Monoclinic Ca2GaSe4 from first principles

This crystal was built from Ba2GaSe4 (P21/c) by replacing Ba by Ca.

Method
We optimised the atoms and lattice with plane-wave PBEsol in our DFT code, keeping the symmetry. We then ran the hybrid HSE06 (VASP) on the result. For comparison we relaxed it with the machine-learned potential PET-OMat-S.

Computing times, on virtual CPUs of a shared AMD EPYC server
Method | k-points | One run
PBEsol (our DFT code) | 2×3×1 | 69 s on 8 CPUs
r2SCAN (our DFT code) | 2×3×1 | 86 s on 8 CPUs
TASK (VASP) | 2×3×1 | not given
HSE06 (VASP) | 1×2×1 | not given
DD-r2SCANH (our DFT code) | 1×2×1 | 47 s on 12 CPUs
PET-OMat-S | n/a | under 1 s on 1 CPU
One run is the wall time to compute the 56-atom cell from scratch, at fixed geometry with those k-points, plus any analysis of its bands, orbitals and charges, which differs between methods. One run of DD-r2SCANH (our DFT code) leaves out the run for its permittivity.

An atom moved by 1.0 Å as the cell relaxed, so its bonds may not be those that it was built with.

Structure
Monoclinic, P21/c (No. 14), with a = 12.699 Å, b = 5.916 Å, c = 18.685 Å, β = 97.4°
Ga 4e (0.8534, 0.162, 0.0933), 4e (0.3355, 0.169, 0.4208)
Se 4e (0.0098, 0.263, 0.1724), 4e (0.1013, 0.758, 0.0291), 4e (0.1497, 0.261, 0.3880), 4e (0.6694, 0.259, 0.0840), 4e (0.2771, 0.549, 0.2094), 4e (0.2860, 0.955, 0.2111), 4e (0.4651, 0.258, 0.3431), 4e (0.3577, 0.248, 0.0476)
Ca 4e (0.0703, 0.764, 0.1877), 4e (0.1257, 0.259, 0.0450), 4e (0.3334, 0.749, 0.0740), 4e (0.5211, 0.252, 0.1889)

Properties
Property | PBEsol | HSE06 | PET-OMat-S
Band gap (eV) | 1.06 | 2.08 | n/a
Formation energy (eV/atom) | −1.308 | n/a | −1.298
Volume per atom (Å³) | 24.86 | n/a | 26.61
Bulk modulus (GPa) | n/a | n/a | 29

In PBEsol the gap is indirect; the valence edge is mainly Se p; the conduction edge is mainly Se p.

Stability
At 0 K, PBEsol finds a vibration that is very soft or unstable, though r2SCAN in our DFT code finds no imaginary vibration at the zone centre.